Computed properties of In8Ge3 (C2/m)

This crystal was modelled from In8Sn3 (C2/m) by replacing Sn by Ge.

How was it computed?
r2SCAN: meta-GGA DFT (VASP), gave the structure
PBEsol: plane-wave DFT (Quantum ESPRESSO), relaxed for itself
PET-OMAD-S: machine-learned potential, relaxed for itself

Computing times, on virtual CPUs of a shared AMD EPYC server
Method | k-points | One run
r2SCAN (VASP) | 7×7×3 | not given
PBEsol (Quantum ESPRESSO) | 7×7×3 | 4.9 min on 16 CPUs
PET-OMAD-S | n/a | under 1 s on 1 CPU
One run is the wall time to compute the 11-atom cell from scratch, at fixed geometry with those k-points, plus any analysis of its bands, orbitals and charges, which differs between methods.

A machine-learned potential finds that this structure, once disturbed, distorts and gains at least 18 meV per atom. In a related crystal, the density of states within 0.4 eV of E_F still moved on a denser k-mesh. The density of states is a broadened average over interpolated bands, and can be 20% or more from the value at the Fermi level itself. A review of the runs doubts the density of states and formation energy from r2SCAN (VASP) and PBEsol (Quantum ESPRESSO), as the k-mesh, or the interpolation on it, may be too coarse.

What does the calculation predict?
Method | Formation energy (eV/atom) | Volume per atom (Å³) | Bulk modulus (GPa) | Density of states within 0.4 eV of E_F (states/eV per atom)
r2SCAN | 0.168 | 24.33 | n/a | 0.42
PBEsol | 0.096 | 23.26 | n/a | 0.42
PET-OMAD-S | 0.102 | 23.57 | 43 | n/a

It has no band gap in r2SCAN, and the states at the Fermi level are mainly In p, Ge p and In s.

What is known of its stability?
At 0 K, PET-OMAD-S finds a vibration that is very soft or unstable. In r2SCAN it is unstable against its elements.

Where are the atoms?
data_In8Ge3
_symmetry_space_group_name_H-M 'C2/m'
_symmetry_Int_Tables_number 12
_cell_length_a 9.972
_cell_length_b 4.759
_cell_length_c 11.675
_cell_angle_alpha 90
_cell_angle_beta 105
_cell_angle_gamma 90
loop_
_atom_site_label
_atom_site_fract_x
_atom_site_fract_y
_atom_site_fract_z
In1 0.1884 0 0.2695
In2 0.7397 0 0.0943
In3 0.366 0 0.5526
In4 0.4622 0 0.1773
Ge1 0 0 0
Ge2 0.086 0 0.6117